Relaxed structures: TiNbMo2

Films of TiNbMo2 with (110) faces were cut to different thicknesses. Each has the bulk's composition, and bare surfaces. The in-plane lattice was held at the bulk's, and all atoms relaxed.

The (110) surface of TiNbMo2 (Fm-3m), 4.5 Å film, relaxed in r2SCAN (VASP):
8
Lattice="4.5096 0 0 0 6.3775 0 0 0 15.2336" pbc="T T F"
Ti 2.255 3.189 6.539
Nb 2.255 0 6.557
Mo 0 1.585 6.62
Mo 0 4.792 6.62
Mo 2.255 1.603 8.614
Mo 2.255 4.774 8.614
Ti 0 0 8.695
Nb 0 3.189 8.677

The (110) surface of TiNbMo2 (Fm-3m), 4.5 Å film, relaxed in PBEsol (VASP):
8
Lattice="4.469 0 0 0 6.3202 0 0 0 15.2336" pbc="T T F"
Nb 2.235 0 6.55
Mo 0 1.571 6.63
Ti 2.235 3.16 6.552
Mo 0 4.749 6.63
Mo 2.235 1.589 8.604
Mo 2.235 4.731 8.604
Ti 0 0 8.682
Nb 0 3.16 8.683

The (110) surface of TiNbMo2 (Fm-3m), 6.7 Å film, relaxed in r2SCAN (VASP):
12
Lattice="4.5096 0 0 0 6.3775 0 0 0 17.4671" pbc="T T F"
Mo 0 1.59 6.494
Ti 2.255 3.189 6.516
Mo 0 4.788 6.494
Nb 2.255 0 6.551
Ti 0 0 8.734
Mo 2.255 1.587 8.734
Nb 0 3.189 8.734
Mo 2.255 4.79 8.734
Nb 2.255 0 10.916
Mo 0 1.59 10.973
Ti 2.255 3.189 10.951
Mo 0 4.788 10.973

The (110) surface of TiNbMo2 (Fm-3m), 6.7 Å film, relaxed in PBEsol (VASP):
12
Lattice="4.469 0 0 0 6.3202 0 0 0 17.4671" pbc="T T F"
Mo 0 1.573 6.527
Ti 2.235 3.16 6.524
Mo 0 4.747 6.527
Nb 2.235 0 6.557
Ti 0 0 8.734
Mo 2.235 1.576 8.734
Nb 0 3.16 8.734
Mo 2.235 4.745 8.734
Nb 2.235 0 10.91
Mo 0 1.573 10.94
Ti 2.235 3.16 10.943
Mo 0 4.747 10.94

The (110) surface of TiNbMo2 (Fm-3m), 8.9 Å film, relaxed in r2SCAN (VASP):
16
Lattice="4.5096 0 0 0 6.3775 0 0 0 19.7007" pbc="T T F"
Mo 0 1.59 6.53
Ti 2.255 3.189 6.531
Mo 0 4.787 6.53
Nb 2.255 0 6.579
Ti 0 0 8.715
Mo 2.255 1.583 8.7
Nb 0 3.189 8.719
Mo 2.255 4.795 8.7
Nb 2.255 0 10.981
Mo 0 1.606 11.001
Ti 2.255 3.189 10.985
Mo 0 4.772 11.001
Nb 0 3.189 13.122
Ti 0 0 13.169
Mo 2.255 1.599 13.171
Mo 2.255 4.779 13.171

The (110) surface of TiNbMo2 (Fm-3m), 8.9 Å film, relaxed in PBEsol (VASP):
16
Lattice="4.469 0 0 0 6.3202 0 0 0 19.7007" pbc="T T F"
Ti 2.235 3.16 6.549
Nb 2.235 0 6.591
Mo 0 1.574 6.564
Mo 0 4.747 6.564
Ti 0 0 8.719
Mo 2.235 1.571 8.707
Nb 0 3.16 8.73
Mo 2.235 4.749 8.707
Nb 2.235 0 10.97
Mo 0 1.589 10.994
Ti 2.235 3.16 10.982
Mo 0 4.731 10.994
Mo 2.235 1.587 13.137
Nb 0 3.16 13.11
Mo 2.235 4.734 13.137
Ti 0 0 13.152
